Relaxed structures: InGa5As2Sb4

In InGa5As2Sb4, every Ga atom was replaced by B or Al. Each began in the structure of InGa5As2Sb4, and the atoms and the lattice relaxed within its symmetry.

InB5As2Sb4 (P3m1), relaxed in PBEsol (GPAW):
{"group": "P3m1", "cell": {"a": 3.701, "c": 18.653}, "sites": [["As", "1b", "1/3", "2/3", 0.428], ["As", "1b", "1/3", "2/3", 0.9611], ["B", "1a", 0, 0, 0.9944], ["B", "1b", "1/3", "2/3", 0.3179], ["B", "1b", "1/3", "2/3", 0.8502], ["B", "1c", "2/3", "1/3", 0.1561], ["B", "1c", "2/3", "1/3", 0.6892], ["In", "1a", 0, 0, 0.4999], ["Sb", "1a", 0, 0, 0.1159], ["Sb", "1a", 0, 0, 0.6494], ["Sb", "1c", "2/3", "1/3", 0.2772], ["Sb", "1c", "2/3", "1/3", 0.8107]]}

InAl5As2Sb4 (P3m1), relaxed in PBEsol (GPAW):
{"group": "P3m1", "cell": {"a": 4.289, "c": 20.972}, "sites": [["Al", "1a", 0, 0, 0.9936], ["Al", "1b", "1/3", "2/3", 0.3347], ["Al", "1b", "1/3", "2/3", 0.8424], ["Al", "1c", "2/3", "1/3", 0.1643], ["Al", "1c", "2/3", "1/3", 0.6715], ["As", "1b", "1/3", "2/3", 0.4517], ["As", "1b", "1/3", "2/3", 0.9602], ["In", "1a", 0, 0, 0.4941], ["Sb", "1a", 0, 0, 0.1204], ["Sb", "1a", 0, 0, 0.628], ["Sb", "1c", "2/3", "1/3", 0.2909], ["Sb", "1c", "2/3", "1/3", 0.7983]]}

InAl5As2Sb4 (P3m1), held on the lattice of InGa5As2Sb4, relaxed in r2SCAN (VASP):
{"group": "P3m1", "cell": {"a": 4.287, "c": 20.979}, "sites": [["Al", "1a", 0, 0, 0.9934], ["Al", "1b", "1/3", "2/3", 0.3347], ["Al", "1b", "1/3", "2/3", 0.8429], ["Al", "1c", "2/3", "1/3", 0.1641], ["Al", "1c", "2/3", "1/3", 0.6718], ["As", "1b", "1/3", "2/3", 0.4511], ["As", "1b", "1/3", "2/3", 0.9601], ["In", "1a", 0, 0, 0.4939], ["Sb", "1a", 0, 0, 0.1202], ["Sb", "1a", 0, 0, 0.6282], ["Sb", "1c", "2/3", "1/3", 0.2908], ["Sb", "1c", "2/3", "1/3", 0.7986]]}

InAl5As2Sb4 (P3m1), held on the lattice of InGa5As2Sb4, relaxed in PBEsol (GPAW):
{"group": "P3m1", "cell": {"a": 4.273, "c": 20.919}, "sites": [["Al", "1a", 0, 0, 0.9935], ["Al", "1b", "1/3", "2/3", 0.3347], ["Al", "1b", "1/3", "2/3", 0.8425], ["Al", "1c", "2/3", "1/3", 0.1643], ["Al", "1c", "2/3", "1/3", 0.6716], ["As", "1b", "1/3", "2/3", 0.4517], ["As", "1b", "1/3", "2/3", 0.9602], ["In", "1a", 0, 0, 0.4942], ["Sb", "1a", 0, 0, 0.1203], ["Sb", "1a", 0, 0, 0.6279], ["Sb", "1c", "2/3", "1/3", 0.2909], ["Sb", "1c", "2/3", "1/3", 0.7983]]}
